Relaxed structures: SiGe

Biaxial strain was applied to SiGe in the (010) plane. Positive strain is tensile. Indices refer to the conventional cell of the ordered crystal (Pmma). On the cubic axes of the simpler crystal in which Si and Ge aren't told apart, (010) is of the type {110}. The atoms and the rest of the lattice relaxed, so that the only stress is the imposed one.

SiGe (Pmma), -1% biaxial strain in the (010) plane, relaxed in PBEsol (GPAW):
{"group": "Pmma", "cell": {"a": 3.888, "b": 3.957, "c": 5.492}, "sites": [["Ge", "2f", 0.25, 0.5, 0.8679], ["Si", "2e", 0.25, 0, 0.6205]]}

SiGe (Pmma), -2% biaxial strain in the (010) plane, relaxed in PBEsol (GPAW):
{"group": "Pmma", "cell": {"a": 3.849, "b": 3.981, "c": 5.437}, "sites": [["Ge", "2f", 0.25, 0.5, 0.8665], ["Si", "2e", 0.25, 0, 0.6216]]}

SiGe (Pmma), -3% biaxial strain in the (010) plane, relaxed in PBEsol (GPAW):
{"group": "Pmma", "cell": {"a": 3.81, "b": 4.013, "c": 5.381}, "sites": [["Ge", "2f", 0.25, 0.5, 0.8644], ["Si", "2e", 0.25, 0, 0.6234]]}

SiGe (Pmma), -3% biaxial strain in the (010) plane, other dimensions held, relaxed in PBEsol (GPAW):
{"group": "Pmma", "cell": {"a": 3.81, "b": 3.936, "c": 5.381}, "sites": [["Ge", "2f", 0.25, 0.5, 0.8662], ["Si", "2e", 0.25, 0, 0.6218]]}
